Relaxed structures: MgCu2TiTe4

The Mg and Ti atoms of MgCu2TiTe4 were arranged in different patterns on the sites that they share. All patterns used one cell of 16 atoms with 4 of these sites, and the atoms and the lattice relaxed.

MgCu2TiTe4 (Fmm2), relaxed in r2SCAN (VASP):
{"group": "Fmm2", "cell": {"a": 8.708, "b": 8.712, "c": 12.12}, "sites": [["Cu", "8b", 0.25, 0.25, 0.2499], ["Mg", "4a", 0, 0, 0], ["Te", "8c", 0, 0.2384, 0.3663], ["Te", "8d", 0.2384, 0, 0.6338], ["Ti", "4a", 0, 0, 0.5]]}

MgCu2TiTe4 (Fmm2), relaxed in PBEsol (VASP):
{"group": "Fmm2", "cell": {"a": 8.626, "b": 8.629, "c": 12.036}, "sites": [["Cu", "8b", 0.25, 0.25, 0.25], ["Mg", "4a", 0, 0, 0], ["Te", "8c", 0, 0.2372, 0.3647], ["Te", "8d", 0.2372, 0, 0.6353], ["Ti", "4a", 0, 0, 0.5]]}

MgCu2TiTe4 (Pmm2), relaxed in r2SCAN (VASP):
{"group": "Pmm2", "cell": {"a": 4.361, "b": 8.679, "c": 6.096}, "sites": [["Cu", "2h", 0.5, 0.2512, 0.4984], ["Mg", "1a", 0, 0, 0.0142], ["Te", "1c", 0.5, 0, 0.282], ["Te", "1d", 0.5, 0.5, 0.252], ["Te", "2g", 0, 0.2616, 0.732], ["Ti", "1b", 0, 0.5, 0.9912]]}

MgCu2TiTe4 (Pmm2), relaxed in PBEsol (VASP):
{"group": "Pmm2", "cell": {"a": 4.32, "b": 8.602, "c": 6.048}, "sites": [["Cu", "2h", 0.5, 0.2526, 0.4985], ["Mg", "1a", 0, 0, 0.0119], ["Te", "1c", 0.5, 0, 0.2855], ["Te", "1d", 0.5, 0.5, 0.2543], ["Te", "2g", 0, 0.2633, 0.729], ["Ti", "1b", 0, 0.5, 0.9933]]}

MgCu2TiTe4 (Amm2), relaxed in r2SCAN (VASP):
{"group": "Amm2", "cell": {"a": 4.369, "b": 8.599, "c": 12.272}, "sites": [["Cu", "4e", 0.5, 0.2419, 0.7507], ["Mg", "2a", 0, 0, 0.9961], ["Te", "2b", 0.5, 0, 0.3673], ["Te", "2b", 0.5, 0, 0.8684], ["Te", "4d", 0, 0.2375, 0.6332], ["Ti", "2a", 0, 0, 0.5004]]}

MgCu2TiTe4 (Amm2), relaxed in PBEsol (VASP):
{"group": "Amm2", "cell": {"a": 4.331, "b": 8.506, "c": 12.177}, "sites": [["Cu", "4e", 0.5, 0.243, 0.7504], ["Mg", "2a", 0, 0, 0.9978], ["Te", "2b", 0.5, 0, 0.3656], ["Te", "2b", 0.5, 0, 0.8673], ["Te", "4d", 0, 0.2351, 0.635], ["Ti", "2a", 0, 0, 0.4986]]}
